Crystal record: Ta2SnGeO8 (I-4)

This crystal was built from Zr3GeO8 (I-42m) by replacing Zr by Sn, then replacing 66.7% of the Sn by Ta in an ordered pattern.

Method
The geometry is from PBE (VASP, 520 eV cutoff) under symmetry constraints. Values from the machine-learned potential MACE-MPA-0 follow a separate relaxation.

Computing times, on virtual CPUs of a shared server
Method | k-points | One run
PBE (VASP) | 9×9×9 | 2.8 min on 8 CPUs
MACE-MPA-0 | n/a | under 1 s on 1 CPU
One run is the wall time to compute the 12-atom cell from scratch, at fixed geometry with those k-points, plus any analysis of its bands, orbitals and charges, which differs between methods.

A machine-learned potential finds that this structure, once disturbed, distorts and gains at least 18 meV per atom.

Structure
data_Ta2SnGeO8
_symmetry_space_group_name_H-M 'I-4'
_symmetry_Int_Tables_number 82
_cell_length_a 5.133
_cell_length_b 5.133
_cell_length_c 10.552
_cell_angle_alpha 90
_cell_angle_beta 90
_cell_angle_gamma 90
loop_
_atom_site_label
_atom_site_fract_x
_atom_site_fract_y
_atom_site_fract_z
O1 0.3534 0.2844 0.1545
O2 0.2756 0.2872 0.419
Ge1 0 0 0
Ta1 0 0 0.5
Ta2 0.5 0 0.25
Sn1 0 0.5 0.25

Ta has 8 O at 1.93 to 2.58 Å; Sn has 8 O at 2.35 to 2.53 Å; Ge has 4 O at 1.80 Å.

Properties
Property | PBE | MACE-MPA-0
Band gap (eV) | 0.57 | n/a
Formation energy (eV/atom) | −2.097 | −2.298
Volume per atom (Å³) | 11.58 | 11.47
Bulk modulus (GPa) | n/a | 155
Harmonic-mean hole mass (m_e) | 0.97 | n/a

In PBE the gap is nearly direct; the valence edge is mainly O p and Sn s; the conduction edge is mainly Ta d.

Stability
At 0 K, MACE-MPA-0 finds no imaginary vibration at the zone centre.